Relaxed structures: Ge3Si3N8

In Ge3Si3N8, one Ge atom in 6 was replaced by In or Sb. All runs used one cell of 28 atoms, in which the atoms and the lattice relaxed.

In substituting for Ge in Ge3Si3N8 (P-6), 1 in 6, spin-polarized, relaxed in PBEsol (GPAW):
28
Lattice="0 0 -6.0663 4.0377 -6.8842 0 -3.9485 -6.8327 0" pbc="T T T"
N 1.592 -6.749 -4.552
Si -0.213 -10.874 -4.508
N 0.09 -9.155 -4.509
Si 1.713 -8.503 -4.546
Si -1.294 -8.087 -4.541
N 1.146 -2.145 -4.523
N -2.768 -4.807 -4.429
N -1.132 -11.257 -3.033
N 2.536 -8.933 -3.033
N -1.291 -7.145 -3.033
Ge 1.459 -5.702 -3.033
Ge -1.777 -5.328 -3.033
N -0.046 -4.587 -3.033
Ge 0.242 -2.736 -3.033
Si -0.213 -10.874 -1.558
N 0.09 -9.155 -1.558
N -2.768 -4.807 -1.638
Si 1.713 -8.503 -1.521
Si -1.294 -8.087 -1.525
N 1.592 -6.749 -1.514
N 1.146 -2.145 -1.543
N -0.932 -11.318 0
N 2.536 -8.959 0
N -1.262 -7.293 0
Ge 1.597 -5.689 0
In -1.709 -5.269 0
N 0.192 -4.506 0
Ge 0.301 -2.673 0

Sb substituting for Ge in Ge3Si3N8 (P-6), 1 in 6, spin-polarized, relaxed in PBEsol (GPAW) (doubtful):
28
Lattice="0 0 -6.0788 4.0207 -6.794 0 -3.9848 -6.7734 0" pbc="T T T"
Si 1.693 -8.426 -4.551
Si -1.305 -7.966 -4.555
N 1.604 -6.685 -4.555
Si -0.303 -10.766 -4.515
N 0.063 -9.063 -4.548
N 1.148 -2.042 -4.536
N -2.902 -4.954 -4.422
N -1.23 -11.107 -3.039
N 2.494 -8.896 -3.039
N -1.241 -7.058 -3.039
Ge 1.409 -5.64 -3.039
Ge -1.776 -5.269 -3.039
N -0.075 -4.516 -3.039
Ge 0.268 -2.685 -3.039
N -2.902 -4.954 -1.656
Si -0.303 -10.766 -1.564
N 0.063 -9.063 -1.531
Si 1.693 -8.426 -1.527
Si -1.305 -7.966 -1.524
N 1.604 -6.685 -1.524
N 1.148 -2.042 -1.542
N -0.994 -11.191 0
N 2.512 -8.904 0
N -1.281 -7.082 0
Ge 1.599 -5.651 0
Sb -1.735 -5.064 0
N 0.224 -4.452 0
Ge 0.333 -2.622 0
